Relaxed structures: Mg2HgSSe2

In Mg2HgSSe2, every Mg atom was replaced by Be, Zn or Pb. Each began in the structure of Mg2HgSSe2, and the atoms and the lattice relaxed within its symmetry.

Mg2HgSSe2 (Cmc21), relaxed in PBEsol (VASP):
{"group": "Cmc2_1", "cell": {"a": 12.535, "b": 7.242, "c": 6.823}, "sites": [["Hg", "4a", 0, 0.1652, 0.0015], ["Mg", "8b", 0.1619, 0.326, 0.4832], ["S", "4a", 0, 0.1687, 0.3759], ["Se", "8b", 0.1698, 0.3392, 0.8597]]}

Mg2HgSSe2 (Cmc21), relaxed in LDA (SIESTA):
{"group": "Cmc2_1", "cell": {"a": 12.404, "b": 7.148, "c": 6.768}, "sites": [["Hg", "4a", 0, 0.1674, 0.9952], ["Mg", "8b", 0.1619, 0.3238, 0.5171], ["S", "4a", 0, 0.165, 0.625], ["Se", "8b", 0.1689, 0.3399, 0.1411]]}

Be2HgSSe2 (Cmc21), relaxed in PBEsol (VASP):
{"group": "Cmc2_1", "cell": {"a": 11.2, "b": 6.569, "c": 6.226}, "sites": [["Be", "8b", 0.1654, 0.3344, 0.4845], ["Hg", "4a", 0, 0.1724, 0.0008], ["S", "4a", 0, 0.2083, 0.4082], ["Se", "8b", 0.1891, 0.3562, 0.8426]]}

Zn2HgSSe2 (Cmc21), relaxed in PBEsol (VASP):
{"group": "Cmc2_1", "cell": {"a": 12.03, "b": 6.996, "c": 6.631}, "sites": [["Hg", "4a", 0, 0.1683, 0.0013], ["S", "4a", 0, 0.1819, 0.3862], ["Se", "8b", 0.1764, 0.3448, 0.853], ["Zn", "8b", 0.1631, 0.3298, 0.4848]]}

Pb2HgSSe2 (Cmc21), relaxed in PBEsol (VASP):
{"group": "Cmc2_1", "cell": {"a": 17.067, "b": 6.143, "c": 6.207}, "sites": [["Hg", "4a", 0, 0.1677, 0.4989], ["Pb", "8b", 0.1621, 0.2639, 0.0718], ["S", "4a", 0, 0.2463, 0.0948], ["Se", "8b", 0.153, 0.2537, 0.5997]]}

Pb2HgSSe2 (Cmc21), relaxed in LDA (SIESTA):
{"group": "Cmc2_1", "cell": {"a": 17.033, "b": 6.042, "c": 6.076}, "sites": [["Hg", "4a", 0, 0.1711, 0.4994], ["Pb", "8b", 0.1638, 0.2602, 0.0801], ["S", "4a", 0, 0.2514, 0.0853], ["Se", "8b", 0.1535, 0.2494, 0.5958]]}
